Relaxed structures: Sc4In2O

One point defect at a time was put into Sc4In2O: In-on-Sc antisite (10-fold site); Sc-on-In antisite. The perfect cell has 35 atoms. Its lattice was held, and the atoms relaxed.

Sc4In2O (I4/mmm), relaxed in PBEsol:
{"group": "I4/mmm", "cell": {"a": 4.294, "c": 15.081}, "sites": [["In", "4e", 0, 0, 0.3586], ["O", "2a", 0, 0, 0], ["Sc", "4c", 0, 0.5, 0], ["Sc", "4e", 0, 0, 0.1601]]}

Sc4In2O (I4/mmm), relaxed in r2SCAN+D3(BJ):
{"group": "I4/mmm", "cell": {"a": 4.307, "c": 15.187}, "sites": [["In", "4e", 0, 0, 0.3585], ["O", "2a", 0, 0, 0], ["Sc", "4c", 0, 0.5, 0], ["Sc", "4e", 0, 0, 0.1613]]}

A neutral In-on-Sc antisite (10-fold site) in Sc4In2O (I4/mmm), 35-atom cell, relaxed in r2SCAN:
{"group": "I4", "cell": {"a": 9.679, "c": 15.287}, "sites": [["In", "2a", 0, 0, 0.1648], ["In", "2a", 0, 0, 0.4373], ["In", "2a", 0, 0, 0.9801], ["In", "8c", 0.0999, 0.3003, 0.9421], ["In", "8c", 0.1009, 0.3025, 0.658], ["O", "2a", 0, 0, 0.7731], ["O", "8c", 0.1006, 0.3011, 0.3003], ["Sc", "2a", 0, 0, 0.635], ["Sc", "4b", 0, 0.5, 0.3], ["Sc", "8c", 0.0979, 0.802, 0.8], ["Sc", "8c", 0.0979, 0.2985, 0.4613], ["Sc", "8c", 0.102, 0.7974, 0.3], ["Sc", "8c", 0.1024, 0.3001, 0.1406]]}

A neutral In-on-Sc antisite (10-fold site) in Sc4In2O (I4/mmm), 35-atom cell, relaxed in PBEsol:
{"group": "I4", "cell": {"a": 9.602, "c": 15.081}, "sites": [["In", "2a", 0, 0, 0.1648], ["In", "2a", 0, 0, 0.4367], ["In", "2a", 0, 0, 0.9786], ["In", "8c", 0.0998, 0.301, 0.9427], ["In", "8c", 0.1007, 0.3028, 0.6579], ["O", "2a", 0, 0, 0.7718], ["O", "8c", 0.1009, 0.301, 0.3007], ["Sc", "2a", 0, 0, 0.6335], ["Sc", "4b", 0, 0.5, 0.3002], ["Sc", "8c", 0.0979, 0.8021, 0.8], ["Sc", "8c", 0.0981, 0.298, 0.4604], ["Sc", "8c", 0.102, 0.797, 0.3002], ["Sc", "8c", 0.1027, 0.2995, 0.1417]]}

A neutral In-on-Sc antisite (10-fold site) in Sc4In2O (I4/mmm), 35-atom cell, relaxed in r2SCAN+D3(BJ):
{"group": "I4", "cell": {"a": 9.631, "c": 15.187}, "sites": [["In", "2a", 0, 0, 0.1645], ["In", "2a", 0, 0, 0.4374], ["In", "2a", 0, 0, 0.9797], ["In", "8c", 0.0999, 0.3002, 0.9424], ["In", "8c", 0.1008, 0.3025, 0.6578], ["O", "2a", 0, 0, 0.7729], ["O", "8c", 0.1007, 0.3011, 0.3005], ["Sc", "2a", 0, 0, 0.6342], ["Sc", "4b", 0, 0.5, 0.3], ["Sc", "8c", 0.0978, 0.2985, 0.4617], ["Sc", "8c", 0.0978, 0.8021, 0.8001], ["Sc", "8c", 0.102, 0.7973, 0.3001], ["Sc", "8c", 0.1024, 0.2999, 0.1403]]}

A neutral Sc-on-In antisite in Sc4In2O (I4/mmm), 35-atom cell, relaxed in r2SCAN:
{"group": "I4", "cell": {"a": 9.679, "c": 15.287}, "sites": [["In", "2a", 0, 0, 0.4426], ["In", "8c", 0.0992, 0.2941, 0.9441], ["In", "8c", 0.1047, 0.3, 0.6606], ["O", "2a", 0, 0, 0.7939], ["O", "8c", 0.0989, 0.3017, 0.3018], ["Sc", "2a", 0, 0, 0.1356], ["Sc", "2a", 0, 0, 0.6398], ["Sc", "2a", 0, 0, 0.9389], ["Sc", "4b", 0, 0.5, 0.3059], ["Sc", "8c", 0.0985, 0.8048, 0.2971], ["Sc", "8c", 0.1006, 0.2993, 0.4629], ["Sc", "8c", 0.1007, 0.7984, 0.7991], ["Sc", "8c", 0.1019, 0.3134, 0.1436]]}

A neutral Sc-on-In antisite in Sc4In2O (I4/mmm), 35-atom cell, relaxed in PBEsol:
{"group": "I4", "cell": {"a": 9.602, "c": 15.081}, "sites": [["In", "2a", 0, 0, 0.4422], ["In", "8c", 0.0999, 0.2946, 0.9442], ["In", "8c", 0.1054, 0.3, 0.6604], ["O", "2a", 0, 0, 0.7932], ["O", "8c", 0.0989, 0.3015, 0.3021], ["Sc", "2a", 0, 0, 0.1361], ["Sc", "2a", 0, 0, 0.6402], ["Sc", "2a", 0, 0, 0.9407], ["Sc", "4b", 0, 0.5, 0.3056], ["Sc", "8c", 0.0988, 0.8045, 0.2974], ["Sc", "8c", 0.1, 0.7986, 0.7993], ["Sc", "8c", 0.1004, 0.3001, 0.462], ["Sc", "8c", 0.1018, 0.3136, 0.1437]]}

A neutral Sc-on-In antisite in Sc4In2O (I4/mmm), 35-atom cell, relaxed in r2SCAN+D3(BJ):
{"group": "I4", "cell": {"a": 9.631, "c": 15.187}, "sites": [["In", "2a", 0, 0, 0.4432], ["In", "8c", 0.0992, 0.2941, 0.9445], ["In", "8c", 0.1047, 0.3001, 0.6604], ["O", "2a", 0, 0, 0.7935], ["O", "8c", 0.0989, 0.3016, 0.3019], ["Sc", "2a", 0, 0, 0.1347], ["Sc", "2a", 0, 0, 0.6394], ["Sc", "2a", 0, 0, 0.9394], ["Sc", "4b", 0, 0.5, 0.3059], ["Sc", "8c", 0.0984, 0.8051, 0.2971], ["Sc", "8c", 0.1005, 0.2991, 0.4634], ["Sc", "8c", 0.1008, 0.7985, 0.7991], ["Sc", "8c", 0.1018, 0.3131, 0.1432]]}
